Relaxed structures: Y2ScGaN4

Films of Y2ScGaN4 with (010) faces were cut to different thicknesses. Each has the bulk's composition, and bare surfaces. Indices refer to the conventional cell of the ordered crystal (C2/m). On the hexagonal axes of the simpler crystal in which Sc and Ga aren't told apart, (010) is of the type {11-20}. The in-plane lattice was held at the bulk's, and all atoms relaxed.

Y2ScGaN4 (C2/m), relaxed in r2SCAN:
{"group": "C2/m", "cell": {"a": 10.749, "b": 3.268, "c": 5.794, "beta": 98.48}, "sites": [["Ga", "2c", 0, 0, 0.5], ["N", "4i", 0.1122, 0.5, 0.3788], ["N", "4i", 0.1211, 0, 0.8842], ["Sc", "2b", 0, 0.5, 0], ["Y", "4i", 0.2493, 0.5, 0.7478]]}

Y2ScGaN4 (C2/m), relaxed in r2SCAN+D3(BJ):
{"group": "C2/m", "cell": {"a": 10.713, "b": 3.26, "c": 5.765, "beta": 98.61}, "sites": [["Ga", "2c", 0, 0, 0.5], ["N", "4i", 0.1122, 0.5, 0.3784], ["N", "4i", 0.1208, 0, 0.8831], ["Sc", "2b", 0, 0.5, 0], ["Y", "4i", 0.2494, 0.5, 0.7477]]}

The (010) surface of Y2ScGaN4 (C2/m), 4.9 Å film, relaxed in r2SCAN:
24
Lattice="5.7941 -0.0006 0 -1.5838 10.6319 0 0 0 16.2535" pbc="T T F"
Y 3.862 2.705 6.452
Y 0.349 7.927 6.452
N 1.903 1.096 6.607
N -0.09 3.914 6.611
N 4.3 6.717 6.611
N 2.308 9.535 6.607
Sc 0 0 6.695
Ga 2.105 5.316 6.71
Ga 2.897 0 8.127
N 4.855 1.332 8.127
Y 1.003 2.659 8.127
N 2.97 4.077 8.127
Sc -0.792 5.316 8.127
N 1.24 6.555 8.127
Y 3.207 7.972 8.127
N -0.645 9.299 8.127
Ga 2.105 5.316 9.543
Sc 0 0 9.559
N 1.903 1.096 9.647
N -0.09 3.914 9.643
N 4.3 6.717 9.643
N 2.308 9.535 9.647
Y 3.862 2.705 9.802
Y 0.349 7.927 9.802

The (010) surface of Y2ScGaN4 (C2/m), 4.9 Å film, relaxed in PBEsol:
24
Lattice="5.7602 0.0001 0 -1.5733 10.5555 0 0 0 16.2535" pbc="T T F"
Y 3.864 2.684 6.466
Y 0.323 7.871 6.466
N 1.888 1.087 6.608
N -0.059 3.9 6.613
N 4.246 6.656 6.613
N 2.299 9.469 6.608
Sc 0 0 6.697
Ga 2.093 5.278 6.707
Ga 2.88 0 8.127
N 4.837 1.338 8.127
Y 1.021 2.64 8.127
N 2.979 4.03 8.127
Sc -0.787 5.278 8.127
N 1.208 6.526 8.127
Y 3.166 7.915 8.127
N -0.651 9.218 8.127
Ga 2.093 5.278 9.547
Sc 0 0 9.556
N 1.888 1.087 9.646
N -0.059 3.9 9.641
N 4.246 6.656 9.641
N 2.299 9.469 9.646
Y 3.864 2.684 9.788
Y 0.323 7.871 9.788

The (010) surface of Y2ScGaN4 (C2/m), 4.9 Å film, relaxed in r2SCAN+D3(BJ):
24
Lattice="5.7651 -0.0077 0 -1.589 10.5941 0 0 0 16.2535" pbc="T T F"
Y 3.853 2.694 6.447
Y 0.323 7.892 6.447
N 1.896 1.093 6.602
N -0.061 3.916 6.605
N 4.237 6.67 6.605
N 2.28 9.494 6.602
Sc 0 0 6.693
Ga 2.088 5.293 6.709
Ga 2.883 -0.004 8.127
N 4.83 1.327 8.127
Y 1.012 2.647 8.127
N 2.965 4.054 8.127
Sc -0.795 5.297 8.127
N 1.211 6.532 8.127
Y 3.164 7.94 8.127
N -0.654 9.259 8.127
Ga 2.088 5.293 9.544
Sc 0 0 9.561
N -0.061 3.916 9.649
N 4.237 6.67 9.649
N 1.896 1.093 9.652
N 2.28 9.494 9.652
Y 3.853 2.694 9.807
Y 0.323 7.892 9.807

The (010) surface of Y2ScGaN4 (C2/m), 6.5 Å film, relaxed in r2SCAN:
32
Lattice="5.7941 -0.0006 0 -1.5838 10.6319 0 0 0 17.8803" pbc="T T F"
N 1.764 1.308 6.17
N 2.447 9.323 6.17
Y 4.262 2.999 6.35
Y -0.052 7.632 6.35
Sc 0 0 6.534
Ga 2.897 0 6.59
N 0.323 4.249 6.767
N 3.887 6.382 6.767
Ga 2.105 5.316 7.207
N 4.979 1.396 7.78
N -0.769 9.235 7.78
Y 1.2 2.602 8.001
N 3.197 3.908 7.98
N 1.013 6.723 7.98
Y 3.01 8.029 8.001
Sc -0.792 5.316 8.24
Sc 0 0 9.64
N 1.805 1.408 9.9
Y 3.802 2.713 9.88
Y 0.408 7.918 9.88
N 2.405 9.224 9.9
N 0.023 3.919 10.101
N 4.187 6.712 10.101
Ga 2.897 0 10.673
N 4.679 1.066 11.114
N -0.469 9.565 11.114
Sc -0.792 5.316 11.346
Ga 2.105 5.316 11.29
Y 0.74 2.316 11.53
Y 3.47 8.315 11.53
N 3.239 4.008 11.71
N 0.972 6.624 11.71

The (010) surface of Y2ScGaN4 (C2/m), 6.5 Å film, relaxed in PBEsol:
32
Lattice="5.7602 0.0001 0 -1.5733 10.5555 0 0 0 17.8803" pbc="T T F"
N 1.754 1.303 6.223
N 2.433 9.252 6.223
Y 4.22 2.948 6.362
Y -0.033 7.608 6.362
Sc 0 0 6.564
Ga 2.88 0 6.728
N 0.304 4.203 6.757
N 3.883 6.352 6.757
Ga 2.093 5.278 7.184
N 4.936 1.382 7.814
N -0.749 9.173 7.814
Y 1.182 2.599 8.024
N 3.181 3.879 7.979
N 1.006 6.676 7.979
Y 3.005 7.957 8.024
Sc -0.787 5.278 8.223
Sc 0 0 9.657
N 1.793 1.399 9.902
Y 3.792 2.679 9.856
Y 0.395 7.876 9.856
N 2.394 9.157 9.902
N 0.038 3.895 10.066
N 4.149 6.66 10.066
Ga 2.88 0 10.696
N 4.669 1.075 11.123
N -0.482 9.481 11.123
Ga 2.093 5.278 11.152
Sc -0.787 5.278 11.317
Y 0.753 2.33 11.518
Y 3.433 8.226 11.518
N 3.22 3.974 11.657
N 0.967 6.581 11.657

The (010) surface of Y2ScGaN4 (C2/m), 6.5 Å film, relaxed in r2SCAN+D3(BJ):
32
Lattice="5.7651 -0.0077 0 -1.589 10.5941 0 0 0 17.8803" pbc="T T F"
N 1.778 1.308 6.213
N 2.398 9.278 6.213
Y 4.195 2.958 6.346
Y -0.019 7.629 6.346
Sc 0 0 6.547
Ga 2.883 -0.004 6.737
N 0.311 4.227 6.744
N 3.866 6.36 6.744
Ga 2.088 5.293 7.179
N 4.923 1.372 7.794
N -0.747 9.214 7.794
Y 1.174 2.604 8.016
N 3.172 3.892 7.98
N 1.004 6.694 7.98
Y 3.002 7.982 8.016
Sc -0.795 5.297 8.211
Sc 0 0 9.67
N 1.799 1.397 9.901
Y 3.796 2.685 9.864
Y 0.38 7.901 9.864
N 2.377 9.189 9.901
N 0.047 3.917 10.087
N 4.129 6.669 10.087
Ga 2.883 -0.004 10.702
N 4.66 1.063 11.136
Ga 2.088 5.293 11.143
N -0.484 9.524 11.136
Sc -0.795 5.297 11.334
Y 0.776 2.332 11.535
Y 3.4 8.255 11.535
N 3.192 3.981 11.667
N 0.984 6.606 11.667

The (010) surface of Y2ScGaN4 (C2/m), 8.1 Å film, relaxed in r2SCAN:
40
Lattice="5.7941 -0.0006 0 -1.5838 10.6319 0 0 0 19.5071" pbc="T T F"
N 1.68 1.249 6.114
N 2.531 9.382 6.114
Y 4.336 3.127 6.321
Y -0.126 7.504 6.321
Ga 2.897 0 6.441
Sc 0 0 6.614
N 0.399 4.317 6.555
N 3.811 6.314 6.555
Ga 2.105 5.316 6.967
N 4.966 1.467 7.833
N -0.756 9.164 7.833
Y 1.215 2.618 7.976
Y 2.996 8.014 7.976
N 3.195 3.919 8.052
N 1.015 6.712 8.052
Sc -0.792 5.316 8.28
Sc 0 0 9.754
N 1.726 1.309 9.754
Y 3.8 2.253 9.754
N 0.413 4.253 9.754
Ga 2.105 5.316 9.754
N 3.798 6.378 9.754
Y 0.411 8.378 9.754
N 2.484 9.323 9.754
Sc -0.792 5.316 11.227
Y 1.215 2.618 11.532
N 3.195 3.919 11.455
N 1.015 6.712 11.455
Y 2.996 8.014 11.532
N 4.966 1.467 11.674
N -0.756 9.164 11.674
Ga 2.105 5.316 12.54
Sc 0 0 12.893
N 0.399 4.317 12.952
N 3.811 6.314 12.952
Ga 2.897 0 13.066
Y 4.336 3.127 13.186
Y -0.126 7.504 13.186
N 1.68 1.249 13.393
N 2.531 9.382 13.393

The (010) surface of Y2ScGaN4 (C2/m), 8.1 Å film, relaxed in PBEsol:
40
Lattice="5.7602 0.0001 0 -1.5733 10.5555 0 0 0 19.5071" pbc="T T F"
N 1.688 1.248 6.184
N 2.499 9.308 6.184
Y 4.281 3.079 6.347
Y -0.094 7.477 6.347
Sc 0 0 6.613
N 0.379 4.273 6.565
N 3.808 6.282 6.565
Ga 2.88 0 6.687
Ga 2.093 5.278 6.965
N 4.916 1.442 7.848
N -0.73 9.113 7.848
Y 1.193 2.608 7.991
Y 2.994 7.948 7.991
N 3.174 3.891 8.072
N 1.012 6.665 8.072
Sc -0.787 5.278 8.282
Sc 0 0 9.754
N 1.722 1.295 9.754
Y 3.782 2.26 9.754
N 0.39 4.211 9.754
Ga 2.093 5.278 9.754
N 3.797 6.345 9.754
Y 0.404 8.295 9.754
N 2.465 9.261 9.754
Sc -0.787 5.278 11.226
N 3.174 3.891 11.435
N 1.012 6.665 11.435
Y 1.193 2.608 11.516
Y 2.994 7.948 11.516
N 4.916 1.442 11.659
N -0.73 9.113 11.659
Ga 2.093 5.278 12.542
Ga 2.88 0 12.821
Sc 0 0 12.894
N 0.379 4.273 12.942
N 3.808 6.282 12.942
Y 4.281 3.079 13.16
Y -0.094 7.477 13.16
N 1.688 1.248 13.323
N 2.499 9.308 13.323

The (010) surface of Y2ScGaN4 (C2/m), 8.1 Å film, relaxed in r2SCAN+D3(BJ):
40
Lattice="5.7651 -0.0077 0 -1.589 10.5941 0 0 0 19.5071" pbc="T T F"
N 1.7 1.254 6.158
N 2.476 9.332 6.158
Y 4.266 3.103 6.324
Y -0.09 7.483 6.324
Sc 0 0 6.595
Ga 2.883 -0.004 6.627
N 0.381 4.3 6.551
N 3.795 6.286 6.551
Ga 2.088 5.293 6.964
N 4.906 1.437 7.824
N -0.73 9.149 7.824
Y 1.182 2.613 7.98
Y 2.994 7.974 7.98
N 3.162 3.908 8.069
N 1.015 6.679 8.069
Sc -0.795 5.297 8.279
Sc 0 0 9.754
N 1.711 1.298 9.754
Y 3.773 2.25 9.754
N 0.385 4.223 9.754
Ga 2.088 5.293 9.754
N 3.791 6.363 9.754
Y 0.403 8.337 9.754
N 2.465 9.288 9.754
Sc -0.795 5.297 11.228
N 3.162 3.908 11.438
N 1.015 6.679 11.438
Y 1.182 2.613 11.527
Y 2.994 7.974 11.527
N 4.906 1.437 11.683
N -0.73 9.149 11.683
Ga 2.088 5.293 12.543
Sc 0 0 12.912
Ga 2.883 -0.004 12.88
N 0.381 4.3 12.956
N 3.795 6.286 12.956
Y 4.266 3.103 13.183
Y -0.09 7.483 13.183
N 1.7 1.254 13.35
N 2.476 9.332 13.35
